Relaxed structures: Pb2ScNbO6

In Pb2ScNbO6, every Sc atom was replaced by Al or La. Each began in the structure of Pb2ScNbO6, and the atoms and the lattice relaxed within its symmetry.

Pb2AlNbO6 (Pmm2), relaxed in LDA (Quantum ESPRESSO):
{"group": "Pmm2", "cell": {"a": 3.899, "b": 7.734, "c": 3.937}, "sites": [["Al", "1d", 0.5, 0.5, 0.4558], ["Nb", "1c", 0.5, 0, 0.4466], ["O", "1a", 0, 0, 0.4914], ["O", "1b", 0, 0.5, 0.4745], ["O", "1c", 0.5, 0, 0.9688], ["O", "1d", 0.5, 0.5, 0.967], ["O", "2h", 0.5, 0.2542, 0.4741], ["Pb", "2g", 0, 0.2827, 0.9337]]}

Pb2AlNbO6 (Pmm2), held on the lattice of Pb2ScNbO6, relaxed in LDA (Quantum ESPRESSO):
{"group": "Pmm2", "cell": {"a": 3.973, "b": 7.996, "c": 4.159}, "sites": [["Al", "1d", 0.5, 0.5, 0.4322], ["Nb", "1c", 0.5, 0, 0.4371], ["O", "1a", 0, 0, 0.5066], ["O", "1b", 0, 0.5, 0.494], ["O", "1c", 0.5, 0, 0.9975], ["O", "1d", 0.5, 0.5, 0.9861], ["O", "2h", 0.5, 0.251, 0.4956], ["Pb", "2g", 0, 0.2845, 0.8874]]}
